Relaxed structures: LuH2

Biaxial strain was applied to LuH2 in the (001) plane. Positive strain is tensile. The atoms and the rest of the lattice relaxed, so that the only stress is the imposed one.

LuH2 (Fm-3m), relaxed in PBEsol+D3(BJ) (GPAW):
{"group": "Fm-3m", "cell": {"a": 4.905}, "sites": [["H", "8c", 0.25, 0.25, 0.25], ["Lu", "4a", 0, 0, 0]]}

LuH2 (Fm-3m), -1% biaxial strain in the (001) plane, relaxed in r2SCAN (VASP):
{"group": "I4/mmm", "cell": {"a": 3.503, "c": 5.048}, "sites": [["H", "4d", 0, 0.5, 0.25], ["Lu", "2a", 0, 0, 0]]}

LuH2 (Fm-3m), -1% biaxial strain in the (001) plane, relaxed in PBEsol (VASP):
{"group": "I4/mmm", "cell": {"a": 3.474, "c": 5.012}, "sites": [["H", "4d", 0, 0.5, 0.25], ["Lu", "2a", 0, 0, 0]]}

LuH2 (Fm-3m), -1% biaxial strain in the (001) plane, relaxed in PBEsol+D3(BJ) (GPAW):
{"group": "I4/mmm", "cell": {"a": 3.434, "c": 4.954}, "sites": [["H", "4d", 0, 0.5, 0.25], ["Lu", "2a", 0, 0, 0]]}

LuH2 (Fm-3m), -2% biaxial strain in the (001) plane, relaxed in r2SCAN (VASP):
{"group": "I4/mmm", "cell": {"a": 3.467, "c": 5.095}, "sites": [["H", "4d", 0, 0.5, 0.25], ["Lu", "2a", 0, 0, 0]]}

LuH2 (Fm-3m), -2% biaxial strain in the (001) plane, relaxed in PBEsol (VASP):
{"group": "I4/mmm", "cell": {"a": 3.439, "c": 5.062}, "sites": [["H", "4d", 0, 0.5, 0.25], ["Lu", "2a", 0, 0, 0]]}

LuH2 (Fm-3m), -2% biaxial strain in the (001) plane, relaxed in PBEsol+D3(BJ) (GPAW):
{"group": "I4/mmm", "cell": {"a": 3.399, "c": 5.004}, "sites": [["H", "4d", 0, 0.5, 0.25], ["Lu", "2a", 0, 0, 0]]}

LuH2 (Fm-3m), -3% biaxial strain in the (001) plane, relaxed in r2SCAN (VASP):
{"group": "I4/mmm", "cell": {"a": 3.432, "c": 5.139}, "sites": [["H", "4d", 0, 0.5, 0.25], ["Lu", "2a", 0, 0, 0]]}

LuH2 (Fm-3m), -3% biaxial strain in the (001) plane, relaxed in PBEsol (VASP):
{"group": "I4/mmm", "cell": {"a": 3.404, "c": 5.11}, "sites": [["H", "4d", 0, 0.5, 0.25], ["Lu", "2a", 0, 0, 0]]}

LuH2 (Fm-3m), -3% biaxial strain in the (001) plane, relaxed in PBEsol+D3(BJ) (GPAW):
{"group": "I4/mmm", "cell": {"a": 3.365, "c": 5.052}, "sites": [["H", "4d", 0, 0.5, 0.25], ["Lu", "2a", 0, 0, 0]]}

LuH2 (Fm-3m), -3% biaxial strain in the (001) plane, relaxed in WC (SIESTA):
{"group": "I4/mmm", "cell": {"a": 3.396, "c": 5.095}, "sites": [["H", "4d", 0, 0.5, 0.25], ["Lu", "2a", 0, 0, 0]]}

LuH2 (Fm-3m), -3% biaxial strain in the (001) plane, other dimensions held, relaxed in r2SCAN (VASP):
{"group": "I4/mmm", "cell": {"a": 3.432, "c": 5.004}, "sites": [["H", "4d", 0, 0.5, 0.25], ["Lu", "2a", 0, 0, 0]]}

LuH2 (Fm-3m), -3% biaxial strain in the (001) plane, other dimensions held, relaxed in PBEsol (VASP):
{"group": "I4/mmm", "cell": {"a": 3.404, "c": 4.963}, "sites": [["H", "4d", 0, 0.5, 0.25], ["Lu", "2a", 0, 0, 0]]}

LuH2 (Fm-3m), -3% biaxial strain in the (001) plane, other dimensions held, relaxed in PBEsol+D3(BJ) (GPAW):
{"group": "I4/mmm", "cell": {"a": 3.365, "c": 4.905}, "sites": [["H", "4d", 0, 0.5, 0.25], ["Lu", "2a", 0, 0, 0]]}
